Relaxed structures: LuNiGa5

Biaxial strain was applied to LuNiGa5 in the (001) plane. Positive strain is tensile. Indices refer to the conventional cell of the ordered crystal (P4/mmm). The atoms and the rest of the lattice relaxed, so that the only stress is the imposed one.

LuNiGa5 (P4/mmm), relaxed in r2SCAN:
{"group": "P4/mmm", "cell": {"a": 4.187, "c": 6.618}, "sites": [["Ga", "1c", 0.5, 0.5, 0], ["Ga", "4i", 0, 0.5, 0.3043], ["Lu", "1a", 0, 0, 0], ["Ni", "1b", 0, 0, 0.5]]}

LuNiGa5 (P4/mmm), relaxed in r2SCAN+SOC:
{"group": "P4/mmm", "cell": {"a": 4.184, "c": 6.616}, "sites": [["Ga", "1c", 0.5, 0.5, 0], ["Ga", "4i", 0, 0.5, 0.3042], ["Lu", "1a", 0, 0, 0], ["Ni", "1b", 0, 0, 0.5]]}

LuNiGa5 (P4/mmm), relaxed in HSE12s:
{"group": "P4/mmm", "cell": {"a": 4.219, "c": 6.643}, "sites": [["Ga", "1c", 0.5, 0.5, 0], ["Ga", "4i", 0, 0.5, 0.3052], ["Lu", "1a", 0, 0, 0], ["Ni", "1b", 0, 0, 0.5]]}

LuNiGa5 (P4/mmm), +1.5% biaxial strain in the (001) plane, relaxed in r2SCAN:
{"group": "P4/mmm", "cell": {"a": 4.25, "c": 6.555}, "sites": [["Ga", "1c", 0.5, 0.5, 0], ["Ga", "4i", 0, 0.5, 0.3037], ["Lu", "1a", 0, 0, 0], ["Ni", "1b", 0, 0, 0.5]]}

LuNiGa5 (P4/mmm), +1.5% biaxial strain in the (001) plane, relaxed in PBEsol:
{"group": "P4/mmm", "cell": {"a": 4.226, "c": 6.533}, "sites": [["Ga", "1c", 0.5, 0.5, 0], ["Ga", "4i", 0, 0.5, 0.303], ["Lu", "1a", 0, 0, 0], ["Ni", "1b", 0, 0, 0.5]]}

LuNiGa5 (P4/mmm), +1.5% biaxial strain in the (001) plane, relaxed in r2SCAN+SOC:
{"group": "P4/mmm", "cell": {"a": 4.247, "c": 6.551}, "sites": [["Ga", "1c", 0.5, 0.5, 0], ["Ga", "4i", 0, 0.5, 0.3036], ["Lu", "1a", 0, 0, 0], ["Ni", "1b", 0, 0, 0.5]]}

LuNiGa5 (P4/mmm), +1.5% biaxial strain in the (001) plane, relaxed in HSE06:
{"group": "P4/mmm", "cell": {"a": 4.281, "c": 6.591}, "sites": [["Ga", "1c", 0.5, 0.5, 0], ["Ga", "4i", 0, 0.5, 0.3045], ["Lu", "1a", 0, 0, 0], ["Ni", "1b", 0, 0, 0.5]]}

LuNiGa5 (P4/mmm), +1.5% biaxial strain in the (001) plane, relaxed in HSE12s:
{"group": "P4/mmm", "cell": {"a": 4.282, "c": 6.594}, "sites": [["Ga", "1c", 0.5, 0.5, 0], ["Ga", "4i", 0, 0.5, 0.305], ["Lu", "1a", 0, 0, 0], ["Ni", "1b", 0, 0, 0.5]]}

LuNiGa5 (P4/mmm), +3% biaxial strain in the (001) plane, relaxed in r2SCAN:
{"group": "P4/mmm", "cell": {"a": 4.312, "c": 6.499}, "sites": [["Ga", "1c", 0.5, 0.5, 0], ["Ga", "4i", 0, 0.5, 0.3031], ["Lu", "1a", 0, 0, 0], ["Ni", "1b", 0, 0, 0.5]]}

LuNiGa5 (P4/mmm), +3% biaxial strain in the (001) plane, relaxed in PBEsol:
{"group": "P4/mmm", "cell": {"a": 4.288, "c": 6.472}, "sites": [["Ga", "1c", 0.5, 0.5, 0], ["Ga", "4i", 0, 0.5, 0.3023], ["Lu", "1a", 0, 0, 0], ["Ni", "1b", 0, 0, 0.5]]}

LuNiGa5 (P4/mmm), +3% biaxial strain in the (001) plane, relaxed in r2SCAN+SOC:
{"group": "P4/mmm", "cell": {"a": 4.31, "c": 6.494}, "sites": [["Ga", "1c", 0.5, 0.5, 0], ["Ga", "4i", 0, 0.5, 0.303], ["Lu", "1a", 0, 0, 0], ["Ni", "1b", 0, 0, 0.5]]}

LuNiGa5 (P4/mmm), +3% biaxial strain in the (001) plane, relaxed in HSE06:
{"group": "P4/mmm", "cell": {"a": 4.344, "c": 6.542}, "sites": [["Ga", "1c", 0.5, 0.5, 0], ["Ga", "4i", 0, 0.5, 0.3041], ["Lu", "1a", 0, 0, 0], ["Ni", "1b", 0, 0, 0.5]]}

LuNiGa5 (P4/mmm), +3% biaxial strain in the (001) plane, relaxed in HSE12s:
{"group": "P4/mmm", "cell": {"a": 4.345, "c": 6.548}, "sites": [["Ga", "1c", 0.5, 0.5, 0], ["Ga", "4i", 0, 0.5, 0.3046], ["Lu", "1a", 0, 0, 0], ["Ni", "1b", 0, 0, 0.5]]}

LuNiGa5 (P4/mmm), +4.5% biaxial strain in the (001) plane, relaxed in r2SCAN:
{"group": "P4/mmm", "cell": {"a": 4.375, "c": 6.444}, "sites": [["Ga", "1c", 0.5, 0.5, 0], ["Ga", "4i", 0, 0.5, 0.3024], ["Lu", "1a", 0, 0, 0], ["Ni", "1b", 0, 0, 0.5]]}

LuNiGa5 (P4/mmm), +4.5% biaxial strain in the (001) plane, relaxed in PBEsol:
{"group": "P4/mmm", "cell": {"a": 4.351, "c": 6.417}, "sites": [["Ga", "1c", 0.5, 0.5, 0], ["Ga", "4i", 0, 0.5, 0.3016], ["Lu", "1a", 0, 0, 0], ["Ni", "1b", 0, 0, 0.5]]}

LuNiGa5 (P4/mmm), +4.5% biaxial strain in the (001) plane, relaxed in r2SCAN+SOC:
{"group": "P4/mmm", "cell": {"a": 4.373, "c": 6.439}, "sites": [["Ga", "1c", 0.5, 0.5, 0], ["Ga", "4i", 0, 0.5, 0.3022], ["Lu", "1a", 0, 0, 0], ["Ni", "1b", 0, 0, 0.5]]}

LuNiGa5 (P4/mmm), +4.5% biaxial strain in the (001) plane, relaxed in HSE06:
{"group": "P4/mmm", "cell": {"a": 4.407, "c": 6.495}, "sites": [["Ga", "1c", 0.5, 0.5, 0], ["Ga", "4i", 0, 0.5, 0.3034], ["Lu", "1a", 0, 0, 0], ["Ni", "1b", 0, 0, 0.5]]}

LuNiGa5 (P4/mmm), +4.5% biaxial strain in the (001) plane, relaxed in HSE12s:
{"group": "P4/mmm", "cell": {"a": 4.409, "c": 6.502}, "sites": [["Ga", "1c", 0.5, 0.5, 0], ["Ga", "4i", 0, 0.5, 0.304], ["Lu", "1a", 0, 0, 0], ["Ni", "1b", 0, 0, 0.5]]}

LuNiGa5 (P4/mmm), +4.5% biaxial strain in the (001) plane, other dimensions held, relaxed in r2SCAN:
{"group": "P4/mmm", "cell": {"a": 4.375, "c": 6.619}, "sites": [["Ga", "1c", 0.5, 0.5, 0], ["Ga", "4i", 0, 0.5, 0.3043], ["Lu", "1a", 0, 0, 0], ["Ni", "1b", 0, 0, 0.5]]}

LuNiGa5 (P4/mmm), +4.5% biaxial strain in the (001) plane, other dimensions held, relaxed in PBEsol:
{"group": "P4/mmm", "cell": {"a": 4.351, "c": 6.599}, "sites": [["Ga", "1c", 0.5, 0.5, 0], ["Ga", "4i", 0, 0.5, 0.3035], ["Lu", "1a", 0, 0, 0], ["Ni", "1b", 0, 0, 0.5]]}

LuNiGa5 (P4/mmm), +4.5% biaxial strain in the (001) plane, other dimensions held, relaxed in r2SCAN+SOC:
{"group": "P4/mmm", "cell": {"a": 4.373, "c": 6.616}, "sites": [["Ga", "1c", 0.5, 0.5, 0], ["Ga", "4i", 0, 0.5, 0.3042], ["Lu", "1a", 0, 0, 0], ["Ni", "1b", 0, 0, 0.5]]}

LuNiGa5 (P4/mmm), +4.5% biaxial strain in the (001) plane, other dimensions held, relaxed in HSE06:
{"group": "P4/mmm", "cell": {"a": 4.407, "c": 6.642}, "sites": [["Ga", "1c", 0.5, 0.5, 0], ["Ga", "4i", 0, 0.5, 0.305], ["Lu", "1a", 0, 0, 0], ["Ni", "1b", 0, 0, 0.5]]}

LuNiGa5 (P4/mmm), +4.5% biaxial strain in the (001) plane, other dimensions held, relaxed in HSE12s:
{"group": "P4/mmm", "cell": {"a": 4.409, "c": 6.645}, "sites": [["Ga", "1c", 0.5, 0.5, 0], ["Ga", "4i", 0, 0.5, 0.3055], ["Lu", "1a", 0, 0, 0], ["Ni", "1b", 0, 0, 0.5]]}
